Relaxed structures: NbCoGe

In NbCoGe, every Nb atom was replaced by Mo or W. Each began in the structure of NbCoGe, and the atoms and the lattice relaxed within its symmetry.

NbCoGe (Pnma), relaxed in r2SCAN (VASP):
{"group": "Pnma", "cell": {"a": 6.312, "b": 3.727, "c": 7.099}, "sites": [["Co", "4c", 0.1387, 0.25, 0.437], ["Ge", "4c", 0.2304, 0.75, 0.6173], ["Nb", "4c", 0.0202, 0.25, 0.8156]]}

NbCoGe (Pnma), relaxed in PBEsol (GPAW):
{"group": "Pnma", "cell": {"a": 6.272, "b": 3.718, "c": 7.084}, "sites": [["Co", "4c", 0.1395, 0.25, 0.4379], ["Ge", "4c", 0.232, 0.75, 0.6184], ["Nb", "4c", 0.0215, 0.25, 0.8155]]}

MoCoGe (Pnma), held on the lattice of NbCoGe, relaxed in r2SCAN (VASP):
{"group": "Pnma", "cell": {"a": 6.312, "b": 3.727, "c": 7.099}, "sites": [["Co", "4c", 0.1495, 0.25, 0.4429], ["Ge", "4c", 0.2185, 0.75, 0.6303], ["Mo", "4c", 0.026, 0.25, 0.8405]]}

MoCoGe (Pnma), held on the lattice of NbCoGe, relaxed in PBEsol (GPAW):
{"group": "Pnma", "cell": {"a": 6.272, "b": 3.717, "c": 7.084}, "sites": [["Co", "4c", 0.1488, 0.25, 0.4426], ["Ge", "4c", 0.2231, 0.75, 0.6287], ["Mo", "4c", 0.0262, 0.25, 0.8351]]}
